Relaxed structures: Pd6AgAuZn4

In Pd6AgAuZn4, every Pd atom was replaced by Ni, Cu, Rh or Pt. Each began in the structure of Pd6AgAuZn4, and the atoms and the lattice relaxed within its symmetry.

Pd6AgAuZn4 (I4/mmm), relaxed in r2SCAN:
{"group": "I4/mmm", "cell": {"a": 4.154, "c": 20.362}, "sites": [["Ag", "2a", 0, 0, 0], ["Au", "2b", 0, 0, 0.5], ["Pd", "4d", 0, 0.5, 0.25], ["Pd", "8g", 0, 0.5, 0.0953], ["Zn", "4e", 0, 0, 0.17], ["Zn", "4e", 0, 0, 0.3298]]}

Pd6AgAuZn4 (I4/mmm), relaxed in PBEsol:
{"group": "I4/mmm", "cell": {"a": 4.121, "c": 20.249}, "sites": [["Ag", "2a", 0, 0, 0], ["Au", "2b", 0, 0, 0.5], ["Pd", "4d", 0, 0.5, 0.25], ["Pd", "8g", 0, 0.5, 0.0944], ["Zn", "4e", 0, 0, 0.1697], ["Zn", "4e", 0, 0, 0.33]]}

Ni6AgAuZn4 (I4/mmm), relaxed in PBEsol:
{"group": "I4/mmm", "cell": {"a": 3.929, "c": 18.886}, "sites": [["Ag", "2a", 0, 0, 0], ["Au", "2b", 0, 0, 0.5], ["Ni", "4d", 0, 0.5, 0.25], ["Ni", "8g", 0, 0.5, 0.0945], ["Zn", "4e", 0, 0, 0.1706], ["Zn", "4e", 0, 0, 0.329]]}

Cu6AgAuZn4 (I4/mmm), relaxed in PBEsol:
{"group": "I4/mmm", "cell": {"a": 4.193, "c": 17.603}, "sites": [["Ag", "2a", 0, 0, 0], ["Au", "2b", 0, 0, 0.5], ["Cu", "4d", 0, 0.5, 0.25], ["Cu", "8g", 0, 0.5, 0.0932], ["Zn", "4e", 0, 0, 0.1701], ["Zn", "4e", 0, 0, 0.3303]]}

Rh6AgAuZn4 (I4/mmm), relaxed in PBEsol:
{"group": "I4/mmm", "cell": {"a": 4.175, "c": 19.073}, "sites": [["Ag", "2a", 0, 0, 0], ["Au", "2b", 0, 0, 0.5], ["Rh", "4d", 0, 0.5, 0.25], ["Rh", "8g", 0, 0.5, 0.0947], ["Zn", "4e", 0, 0, 0.1714], ["Zn", "4e", 0, 0, 0.3285]]}

Pt6AgAuZn4 (I4/mmm), relaxed in PBEsol:
{"group": "I4/mmm", "cell": {"a": 4.01, "c": 21.762}, "sites": [["Ag", "2a", 0, 0, 0], ["Au", "2b", 0, 0, 0.5], ["Pt", "4d", 0, 0.5, 0.25], ["Pt", "8g", 0, 0.5, 0.0929], ["Zn", "4e", 0, 0, 0.1699], ["Zn", "4e", 0, 0, 0.3299]]}

Ni6AgAuZn4 (I4/mmm), held on the lattice of Pd6AgAuZn4, relaxed in r2SCAN:
{"group": "I4/mmm", "cell": {"a": 4.154, "c": 20.362}, "sites": [["Ag", "2a", 0, 0, 0], ["Au", "2b", 0, 0, 0.5], ["Ni", "4d", 0, 0.5, 0.25], ["Ni", "8g", 0, 0.5, 0.0975], ["Zn", "4e", 0, 0, 0.1712], ["Zn", "4e", 0, 0, 0.3282]]}

Ni6AgAuZn4 (I4/mmm), held on the lattice of Pd6AgAuZn4, relaxed in PBEsol:
{"group": "I4/mmm", "cell": {"a": 4.121, "c": 20.249}, "sites": [["Ag", "2a", 0, 0, 0], ["Au", "2b", 0, 0, 0.5], ["Ni", "4d", 0, 0.5, 0.25], ["Ni", "8g", 0, 0.5, 0.0948], ["Zn", "4e", 0, 0, 0.1702], ["Zn", "4e", 0, 0, 0.3292]]}
